Monoclinic Mg4Ge2SnSiN8 from first principles

This crystal was derived from Zn2GeSiN4 (I-4) by replacing Zn by Mg, then replacing 50% of the Si by Sn in an ordered pattern.

Structure relaxed by HSE06 in the program VASP. Relaxed separately: r2SCAN (VASP) and the machine-learned potential MACE-MPA-0.

Computing times, on virtual CPUs of a shared Intel Xeon server
Method | k-points | One run
HSE06 (VASP) | 3×3×3 | not given
r2SCAN (VASP) | 5×5×4 | not given
SCAN (VASP) | 5×5×4 | not given
TASK (GPAW) | 5×5×4 | 20 min on 8 CPUs
N12-SX (VASP) | 3×3×2 | not given
MACE-MPA-0 | n/a | 1.1 s on 1 CPU
One run is the wall time to compute the 16-atom cell from scratch, at fixed geometry with those k-points, plus any analysis of its bands, orbitals and charges, which differs between methods. Semilocal runs correct the energies, forces and stresses of HSE06 (VASP) for a coarse k-mesh, and a single run's time leaves them out.

The HSE06 k-mesh is coarse, which can put its gap about 0.05 eV off.

The crystal is monoclinic (C2). Its primitive cell in fractional coordinates:
a, b, c = 5.434, 5.434, 6.66 Å; α, β, γ = 89.99°, 90.01°, 75.38°
N 0.1454 0.611 0.0015
N 0.6483 0.101 0.4658
N 0.1079 0.1117 0.7296
N 0.6051 0.6688 0.2288
N 0.111 0.6454 0.4985
N 0.601 0.1483 0.0342
N 0.6117 0.6079 0.7704
N 0.1688 0.1051 0.2712
Sn 0.9974 0.4974 0.75
Si 0.5044 0.0044 0.25
Mg 0.0029 0.9977 0.0104
Mg 0.4977 0.5029 0.4896
Mg 0.5025 0.0025 0.75
Mg 0.9951 0.4951 0.25
Ge 0.494 0.5068 0.0109
Ge 0.0068 0.994 0.4891

Property | HSE06 | r2SCAN | MACE-MPA-0
Band gap (eV) | 3.72 | 2.87 | n/a
Formation energy (eV/atom) | −0.712 | −0.823 | −0.677
Volume per atom (Å³) | 11.89 | 11.95 | 12.41
Bulk modulus (GPa) | n/a | n/a | 138
Harmonic-mean electron mass (m_e) | n/a | 0.258 | n/a
Harmonic-mean hole mass (m_e) | n/a | 0.72 | n/a

In HSE06 the gap is direct in this ordered cell; the valence edge is mainly N p.

At 0 K, MACE-MPA-0 finds no imaginary vibration at the zone centre. Its HSE06 energy of mixing from Mg2GeSiN4 and Mg2GeSnN4 in the I-4 structure is +26 meV/atom.